Crystal record: Rb3AgI4 (Cmmm)

This crystal was built from Rb3InI4 (Cmmm) by replacing In by Ag.

Method
We optimised the atoms and lattice with plane-wave r2SCAN in our DFT code, keeping the symmetry. We then ran the hybrid HSE06 (VASP) on the result.

Computing times, on virtual CPUs of a shared AMD EPYC server
Method | k-points | One run
r2SCAN (our DFT code) | 3×3×6 | 58 s on 1 CPU
SCAN (VASP) | 3×3×6 | not given
TASK (VASP) | 3×3×6 | not given
SOGGA11-X (VASP) | 2×2×3 | not given
HSE06 (VASP) | 2×2×3 | not given
One run is the wall time to compute the 8-atom cell from scratch, at fixed geometry with those k-points, plus any analysis of its bands, orbitals and charges, which differs between methods.

A machine-learned potential finds that this structure, once disturbed, distorts and gains at least 24 meV per atom. Spin-orbit coupling is left out of the properties listed below, though the crystal holds I. The formation energy's elemental references include the I2 molecule.

Structure
The crystal is orthorhombic (Cmmm). Its primitive cell in JSON:
{"lattice_angstrom": [[4.9847, -7.0244, 0.0], [4.9847, 7.0244, 0.0], [0.0, 0.0, 5.204]], "species": ["Rb", "Rb", "Rb", "Ag", "I", "I", "I", "I"], "fractional": [[0.0, 0.0, 0.0], [0.0, 0.5, 0.5], [0.5, 0.0, 0.5], [0.5, 0.5, 0.0], [0.2571, 0.2571, 0.5], [0.7429, 0.7429, 0.5], [0.7024, 0.2976, 0.0], [0.2976, 0.7024, 0.0]]}

Stability
At 0 K, r2SCAN finds it unstable, with imaginary vibration at the zone centre (down to 40i cm⁻¹).

Properties
Property | r2SCAN | HSE06
Band gap (eV) | 3.05 | 3.63
Formation energy (eV/atom) | −1.424 | n/a
Volume per atom (Å³) | 45.55 | n/a

In r2SCAN the gap is indirect; the valence edge is mainly I p and Ag d; the conduction edge is mainly Rb s and Ag s. SOGGA11-X typically makes a semiconductor's gap 1.6 eV too wide. The hybrid SOGGA11-X in the program VASP disagrees on the band gap, giving 5.11 eV. The machine-learned potential PET-OMat-S disagrees on the volume per atom, giving 50.01 Å³.